Relaxed structures: Al4P2AsSb

A uniaxial stress strained Al4P2AsSb along [010]. Positive strain is tensile. Indices refer to the conventional cell of the ordered crystal (Pmm2). On the tetragonal axes of the simpler crystal in which As and Sb aren't told apart, [010] is of the type <100>. The atoms and the rest of the lattice relaxed, so that the only stress is the imposed one.

Al4P2AsSb (Pmm2), -2% uniaxial strain along [010], relaxed in PBEsol (VASP):
{"group": "Pmm2", "cell": {"a": 4.028, "b": 7.899, "c": 5.738}, "sites": [["Al", "1a", 0, 0, 0.752], ["Al", "1b", 0, 0.5, 0.7128], ["Al", "2h", 0.5, 0.2353, 0.2701], ["As", "1c", 0.5, 0, 0.9978], ["P", "2g", 0, 0.2406, 0.4989], ["Sb", "1d", 0.5, 0.5, 0.9994]]}

Al4P2AsSb (Pmm2), -1% uniaxial strain along [010], relaxed in PBEsol (VASP):
{"group": "Pmm2", "cell": {"a": 4.026, "b": 7.98, "c": 5.711}, "sites": [["Al", "1a", 0, 0, 0.7511], ["Al", "1b", 0, 0.5, 0.712], ["Al", "2h", 0.5, 0.2354, 0.2694], ["As", "1c", 0.5, 0, 0.9985], ["P", "2g", 0, 0.2408, 0.4996], ["Sb", "1d", 0.5, 0.5, 0.0003]]}

Al4P2AsSb (Pmm2), +1% uniaxial strain along [010], relaxed in PBEsol (VASP):
{"group": "Pmm2", "cell": {"a": 4.024, "b": 8.141, "c": 5.653}, "sites": [["Al", "1a", 0, 0, 0.7492], ["Al", "1b", 0, 0.5, 0.7103], ["Al", "2h", 0.5, 0.2355, 0.268], ["As", "1c", 0.5, 0, 0.9999], ["P", "2g", 0, 0.2412, 0.5011], ["Sb", "1d", 0.5, 0.5, 0.0022]]}

Al4P2AsSb (Pmm2), +2% uniaxial strain along [010], relaxed in PBEsol (VASP):
{"group": "Pmm2", "cell": {"a": 4.024, "b": 8.221, "c": 5.623}, "sites": [["Al", "1a", 0, 0, 0.7483], ["Al", "1b", 0, 0.5, 0.7095], ["Al", "2h", 0.5, 0.2355, 0.2673], ["As", "1c", 0.5, 0, 0.0006], ["P", "2g", 0, 0.2414, 0.5018], ["Sb", "1d", 0.5, 0.5, 0.0032]]}

Al4P2AsSb (Pmm2), +2% uniaxial strain along [010], other dimensions held, relaxed in PBEsol (VASP):
{"group": "Pmm2", "cell": {"a": 4.025, "b": 8.221, "c": 5.682}, "sites": [["Al", "1a", 0, 0, 0.7484], ["Al", "1b", 0, 0.5, 0.7101], ["Al", "2h", 0.5, 0.2356, 0.2672], ["As", "1c", 0.5, 0, 0.0008], ["P", "2g", 0, 0.2414, 0.5017], ["Sb", "1d", 0.5, 0.5, 0.0029]]}
